Relaxed structures: TlCl

The amount of Pb in strained TlCl was varied, by putting it in place of one Tl atom in cells of 24, 16 and 8 atoms. In each cell the atoms and the lattice normal to the strained plane relaxed.

TlCl (Cmcm), under -0.5% of biaxial strain in the (100) plane, relaxed in PBEsol (VASP):
{"group": "Cmcm", "cell": {"a": 4.214, "b": 11.825, "c": 4.64}, "sites": [["Cl", "4c", 0, 0.1396, 0.25], ["Tl", "4c", 0, 0.3881, 0.25]]}

TlCl (Cmcm), under -0.5% of biaxial strain in the (100) plane, relaxed in r2SCAN (GPAW):
{"group": "Cmcm", "cell": {"a": 4.348, "b": 11.825, "c": 4.64}, "sites": [["Cl", "4c", 0, 0.1396, 0.25], ["Tl", "4c", 0, 0.3877, 0.25]]}

Pb substituting for Tl in TlCl (Cmcm), under -0.5% of biaxial strain in the (100) plane, 8.33% Pb, relaxed in PBEsol (VASP):
{"group": "Imm2", "cell": {"a": 9.281, "b": 12.632, "c": 11.825}, "sites": [["Cl", "2a", 0, 0, 0.7194], ["Cl", "2b", 0, 0.5, 0.2355], ["Cl", "4c", 0.2352, 0, 0.0093], ["Cl", "4d", 0, 0.1645, 0.2428], ["Cl", "4d", 0, 0.3308, 0.7374], ["Cl", "8e", 0.2302, 0.1572, 0.512], ["Pb", "2a", 0, 0, 0.4843], ["Tl", "2b", 0, 0.5, 0.9872], ["Tl", "4c", 0.2462, 0.5, 0.7595], ["Tl", "4d", 0, 0.1746, 0.9913], ["Tl", "4d", 0, 0.3398, 0.4873], ["Tl", "8e", 0.2498, 0.1671, 0.7675]]}

Pb substituting for Tl in TlCl (Cmcm), under -0.5% of biaxial strain in the (100) plane, 12.5% Pb, relaxed in PBEsol (VASP):
16
Lattice="-5.9123 4.6405 2.0967 5.9123 4.6405 2.0967 0 -0.001 -8.3848" pbc="T T T"
Tl -1.369 1.216 -6.334
Tl 1.283 3.507 -6.289
Cl 1.582 5.813 -4.163
Cl -1.575 3.581 -4.033
Cl -1.617 7.987 -4.042
Tl -1.369 1.103 -2.051
Tl 1.322 3.434 -2.092
Cl -4.099 5.8 -2.096
Pb -1.322 5.8 -2.096
Tl 1.322 8.166 -2.099
Cl -1.575 8.019 -0.158
Cl -1.617 3.613 -0.149
Cl 1.582 5.787 -0.028
Cl -4.307 5.801 2.097
Tl -1.347 5.801 2.097
Tl 1.283 8.093 2.098

Pb substituting for Tl in TlCl (Cmcm), under -0.5% of biaxial strain in the (100) plane, 25% Pb, relaxed in PBEsol (VASP):
8
Lattice="0.0654 -4.6403 4.2057 -0.0654 -4.6403 -4.2057 5.9367 0 2.187" pbc="T T T"
Tl 1.427 -5.966 -1.65
Tl 4.488 -3.48 -0.284
Cl 1.284 -3.48 0.26
Cl 1.683 -8.12 0.637
Cl 4.45 -5.919 1.726
Cl 4.45 -1.041 1.726
Tl 1.493 -5.635 2.555
Pb 4.471 -3.48 3.779

Pb substituting for Tl in TlCl (Cmcm), under -0.5% of biaxial strain in the (100) plane, 25% Pb, relaxed in r2SCAN (GPAW):
8
Lattice="0.0039 -4.6403 4.3355 -0.0039 -4.6403 -4.3355 5.9046 0 2.1708" pbc="T T T"
Tl 1.45 -5.999 -1.787
Tl 4.506 -3.48 -0.26
Cl 1.31 -3.48 0.151
Cl 1.68 -8.12 0.63
Cl 4.427 -5.996 1.748
Cl 4.427 -0.964 1.748
Tl 1.454 -5.602 2.548
Pb 4.367 -3.48 3.906
